Na3Li3Cl4I2 (P2/m)

The starting structure is that of Na3Cl2Br (P-3m1), with Br replaced by I and half of the Na replaced by Li in one ordered arrangement.

Structure relaxed by PBEsol in the program GPAW. Also run on that structure: the hybrid HSE06@PBE (GPAW). Relaxed separately: the machine-learned potential PET-MAD-S 1.6+D3(BJ).

Computing times, on virtual CPUs of a shared server
Method | k-points | One run
PBEsol (GPAW) | 4×7×3 | 2.4 min on 2 CPUs
HSE06@PBE (GPAW) | 2×4×2 | 2.3 min on 2 CPUs
PET-MAD-S 1.6+D3(BJ) | n/a | under 1 s on 1 CPU
One run is the wall time to compute the 12-atom cell from scratch, at fixed geometry with those k-points, plus any analysis of its bands, orbitals and charges, which differs between methods.

Spin-orbit coupling is left out of the properties listed below, though the crystal holds I. The formation energy's elemental references include the I2 molecule.

data_Na3Li3Cl4I2
_symmetry_space_group_name_H-M 'P2/m'
_symmetry_Int_Tables_number 10
_cell_length_a 6.931
_cell_length_b 3.996
_cell_length_c 9.692
_cell_angle_alpha 90
_cell_angle_beta 90.39
_cell_angle_gamma 90
loop_
_atom_site_label
_atom_site_fract_x
_atom_site_fract_y
_atom_site_fract_z
Li1 0.3405 0 0.1918
Li2 0.5 0.5 0.5
Na1 0 0 0.5
Na2 0.1675 0.5 0.7971
Cl1 0.1901 0.5 0.3442
Cl2 0.6448 0 0.3518
I1 0 0 0
I2 0.5 0.5 0

Property | PBEsol | HSE06@PBE | PET-MAD-S 1.6+D3(BJ)
Band gap (eV) | 2.96 | 3.97 | n/a
Formation energy (eV/atom) | −1.669 | n/a | −1.940
Volume per atom (Å³) | 22.37 | n/a | 22.07
Bulk modulus (GPa) | 26 | n/a | 29
Harmonic-mean electron mass (m_e) | 0.402 | n/a | n/a

In PBEsol the gap is direct; the valence edge is mainly I p; the conduction edge is mainly Cl s and Na s.

At 0 K, PBEsol finds no imaginary vibration at the zone centre.